Relaxed structures: ScBiO2Se

In ScBiO2Se, every Se atom was replaced by S or Te. Each began in the structure of ScBiO2Se, and the atoms and the lattice relaxed within its symmetry.

ScBiO2Se (I4mm), unstable to distortion according to a learned potential, relaxed in PBE (VASP):
{"group": "I4mm", "cell": {"a": 3.775, "c": 11.986}, "sites": [["Bi", "2a", 0, 0, 0.6477], ["O", "4b", 0, 0.5, 0.2601], ["Sc", "2a", 0, 0, 0.34], ["Se", "2a", 0, 0, 0.992]]}

ScBiO2S (I4mm), unstable to distortion according to a learned potential, relaxed in PBE (VASP):
{"group": "I4mm", "cell": {"a": 3.72, "c": 11.683}, "sites": [["Bi", "2a", 0, 0, 0.6446], ["O", "4b", 0, 0.5, 0.2597], ["S", "2a", 0, 0, 0.9909], ["Sc", "2a", 0, 0, 0.3452]]}

ScBiO2Te (I4mm), relaxed in PBE (VASP):
{"group": "I4mm", "cell": {"a": 3.867, "c": 12.483}, "sites": [["Bi", "2a", 0, 0, 0.6531], ["O", "4b", 0, 0.5, 0.2606], ["Sc", "2a", 0, 0, 0.3324], ["Te", "2a", 0, 0, 0.9933]]}

ScBiO2Te (I4mm), held on the lattice of ScBiO2Se, relaxed in PBE (VASP):
{"group": "I4mm", "cell": {"a": 3.775, "c": 11.986}, "sites": [["Bi", "2a", 0, 0, 0.6506], ["O", "4b", 0, 0.5, 0.2604], ["Sc", "2a", 0, 0, 0.3388], ["Te", "2a", 0, 0, 0.9897]]}
